Relaxed structures: CaCO3

Biaxial strain was applied to CaCO3 in the (001) plane. Positive strain is tensile. The atoms and the rest of the lattice relaxed, so that the only stress is the imposed one.

CaCO3 (Pnma), unstable to distortion according to a learned potential, relaxed in r2SCAN (VASP):
{"group": "Pnma", "cell": {"a": 6.602, "b": 8.517, "c": 4.442}, "sites": [["C", "4c", 0.132, 0.25, 0.4755], ["Ca", "4a", 0, 0, 0], ["O", "4c", 0.0347, 0.25, 0.2253], ["O", "8d", 0.1808, 0.1177, 0.5992]]}

CaCO3 (Pnma), unstable to distortion according to a learned potential, relaxed in PBEsol (Quantum ESPRESSO):
{"group": "Pnma", "cell": {"a": 6.559, "b": 8.465, "c": 4.431}, "sites": [["C", "4c", 0.133, 0.25, 0.4746], ["Ca", "4a", 0, 0, 0], ["O", "4c", 0.0372, 0.25, 0.2219], ["O", "8d", 0.1811, 0.1168, 0.5998]]}

CaCO3 (Pnma), -1.6% biaxial strain in the (001) plane, relaxed in r2SCAN (VASP):
{"group": "Pnma", "cell": {"a": 6.496, "b": 8.381, "c": 4.555}, "sites": [["C", "4c", 0.1303, 0.25, 0.4785], ["Ca", "4a", 0, 0, 0], ["O", "4c", 0.038, 0.25, 0.2292], ["O", "8d", 0.1775, 0.116, 0.602]]}

CaCO3 (Pnma), -1.6% biaxial strain in the (001) plane, relaxed in PBEsol (Quantum ESPRESSO):
{"group": "Pnma", "cell": {"a": 6.454, "b": 8.33, "c": 4.542}, "sites": [["C", "4c", 0.1312, 0.25, 0.4778], ["Ca", "4a", 0, 0, 0], ["O", "4c", 0.0401, 0.25, 0.2262], ["O", "8d", 0.1777, 0.1151, 0.6026]]}

CaCO3 (Pnma), -0.8% biaxial strain in the (001) plane, relaxed in r2SCAN (VASP):
{"group": "Pnma", "cell": {"a": 6.549, "b": 8.449, "c": 4.499}, "sites": [["C", "4c", 0.1312, 0.25, 0.4769], ["Ca", "4a", 0, 0, 0], ["O", "4c", 0.0364, 0.25, 0.2271], ["O", "8d", 0.1792, 0.1168, 0.6006]]}

CaCO3 (Pnma), -0.8% biaxial strain in the (001) plane, relaxed in PBEsol (Quantum ESPRESSO):
{"group": "Pnma", "cell": {"a": 6.506, "b": 8.398, "c": 4.486}, "sites": [["C", "4c", 0.1321, 0.25, 0.4762], ["Ca", "4a", 0, 0, 0], ["O", "4c", 0.0387, 0.25, 0.224], ["O", "8d", 0.1795, 0.116, 0.6012]]}

CaCO3 (Pnma), +0.8% biaxial strain in the (001) plane, relaxed in r2SCAN (VASP):
{"group": "Pnma", "cell": {"a": 6.655, "b": 8.585, "c": 4.387}, "sites": [["C", "4c", 0.1328, 0.25, 0.4742], ["Ca", "4a", 0, 0, 0], ["O", "4c", 0.0334, 0.25, 0.2237], ["O", "8d", 0.1824, 0.1185, 0.5981]]}

CaCO3 (Pnma), +0.8% biaxial strain in the (001) plane, relaxed in PBEsol (Quantum ESPRESSO):
{"group": "Pnma", "cell": {"a": 6.611, "b": 8.533, "c": 4.375}, "sites": [["C", "4c", 0.1337, 0.25, 0.4731], ["Ca", "4a", 0, 0, 0], ["O", "4c", 0.0356, 0.25, 0.2199], ["O", "8d", 0.1826, 0.1176, 0.5983]]}

CaCO3 (Pnma), +1.6% biaxial strain in the (001) plane, relaxed in r2SCAN (VASP):
{"group": "Pnma", "cell": {"a": 6.707, "b": 8.653, "c": 4.331}, "sites": [["C", "4c", 0.1335, 0.25, 0.4726], ["Ca", "4a", 0, 0, 0], ["O", "4c", 0.0318, 0.25, 0.2218], ["O", "8d", 0.1839, 0.1193, 0.5966]]}

CaCO3 (Pnma), +1.6% biaxial strain in the (001) plane, relaxed in PBEsol (Quantum ESPRESSO):
{"group": "Pnma", "cell": {"a": 6.664, "b": 8.601, "c": 4.319}, "sites": [["C", "4c", 0.1343, 0.25, 0.4715], ["Ca", "4a", 0, 0, 0], ["O", "4c", 0.0339, 0.25, 0.218], ["O", "8d", 0.1841, 0.1185, 0.5969]]}

CaCO3 (Pnma), +1.6% biaxial strain in the (001) plane, other dimensions held, relaxed in r2SCAN (VASP):
{"group": "Pnma", "cell": {"a": 6.707, "b": 8.653, "c": 4.442}, "sites": [["C", "4c", 0.1346, 0.25, 0.4738], ["Ca", "4a", 0, 0, 0], ["O", "4c", 0.0385, 0.25, 0.2236], ["O", "8d", 0.1827, 0.1194, 0.5976]]}

CaCO3 (Pnma), +1.6% biaxial strain in the (001) plane, other dimensions held, relaxed in PBEsol (Quantum ESPRESSO):
{"group": "Pnma", "cell": {"a": 6.664, "b": 8.601, "c": 4.431}, "sites": [["C", "4c", 0.1355, 0.25, 0.473], ["Ca", "4a", 0, 0, 0], ["O", "4c", 0.0407, 0.25, 0.2204], ["O", "8d", 0.183, 0.1185, 0.5981]]}
